Relaxed structures: Nb4Si3GeS4

In Nb4Si3GeS4, every Nb atom was replaced by V, Sb, Hf or Ta. Each began in the structure of Nb4Si3GeS4, and the atoms and the lattice relaxed within its symmetry.

Nb4Si3GeS4 (I-42m), relaxed in r2SCAN+rVV10:
{"group": "I-42m", "cell": {"a": 4.908, "c": 15.59}, "sites": [["Ge", "2a", 0, 0, 0], ["Nb", "8i", 0.2394, 0.2394, 0.3708], ["S", "8i", 0.2435, 0.2435, 0.1892], ["Si", "2b", 0, 0, 0.5], ["Si", "4c", 0, 0.5, 0]]}

V4Si3GeS4 (I-42m), relaxed in rVV10:
{"group": "I-42m", "cell": {"a": 4.862, "c": 14.661}, "sites": [["Ge", "2a", 0, 0, 0], ["S", "8i", 0.2393, 0.2393, 0.1882], ["Si", "2b", 0, 0, 0.5], ["Si", "4c", 0, 0.5, 0], ["V", "8i", 0.2321, 0.2321, 0.3673]]}

Sb4Si3GeS4 (I-42m), unstable to distortion according to a learned potential, relaxed in rVV10:
{"group": "I-42m", "cell": {"a": 5.288, "c": 19.073}, "sites": [["Ge", "2a", 0, 0, 0], ["S", "8i", 0.2479, 0.2479, 0.6871], ["Sb", "8i", 0.2452, 0.2452, 0.3594], ["Si", "2b", 0, 0, 0.5], ["Si", "4c", 0, 0.5, 0]]}

Hf4Si3GeS4 (I-42m), relaxed in r2SCAN+rVV10:
{"group": "I-42m", "cell": {"a": 5.013, "c": 15.912}, "sites": [["Ge", "2a", 0, 0, 0], ["Hf", "8i", 0.2478, 0.2478, 0.3649], ["S", "8i", 0.2489, 0.2489, 0.1897], ["Si", "2b", 0, 0, 0.5], ["Si", "4c", 0, 0.5, 0]]}

Hf4Si3GeS4 (I-42m), relaxed in rVV10:
{"group": "I-42m", "cell": {"a": 5.079, "c": 16.106}, "sites": [["Ge", "2a", 0, 0, 0], ["Hf", "8i", 0.2471, 0.2471, 0.3655], ["S", "8i", 0.2485, 0.2485, 0.1895], ["Si", "2b", 0, 0, 0.5], ["Si", "4c", 0, 0.5, 0]]}

Ta4Si3GeS4 (I-42m), relaxed in rVV10 (doubtful: two programs disagree under rVV10):
{"group": "I-42m", "cell": {"a": 4.936, "c": 16.009}, "sites": [["Ge", "2a", 0, 0, 0], ["S", "8i", 0.2443, 0.2443, 0.1884], ["Si", "2b", 0, 0, 0.5], ["Si", "4c", 0, 0.5, 0], ["Ta", "8i", 0.2388, 0.2388, 0.374]]}

Hf4Si3GeS4 (I-42m), held on the lattice of Nb4Si3GeS4, relaxed in r2SCAN+rVV10:
{"group": "I-42m", "cell": {"a": 4.908, "c": 15.591}, "sites": [["Ge", "2a", 0, 0, 0], ["Hf", "8i", 0.2479, 0.2479, 0.3642], ["S", "8i", 0.2488, 0.2488, 0.1902], ["Si", "2b", 0, 0, 0.5], ["Si", "4c", 0, 0.5, 0]]}

Hf4Si3GeS4 (I-42m), held on the lattice of Nb4Si3GeS4, relaxed in rVV10:
{"group": "I-42m", "cell": {"a": 4.956, "c": 15.939}, "sites": [["Ge", "2a", 0, 0, 0], ["Hf", "8i", 0.2473, 0.2473, 0.3653], ["S", "8i", 0.2485, 0.2485, 0.1902], ["Si", "2b", 0, 0, 0.5], ["Si", "4c", 0, 0.5, 0]]}
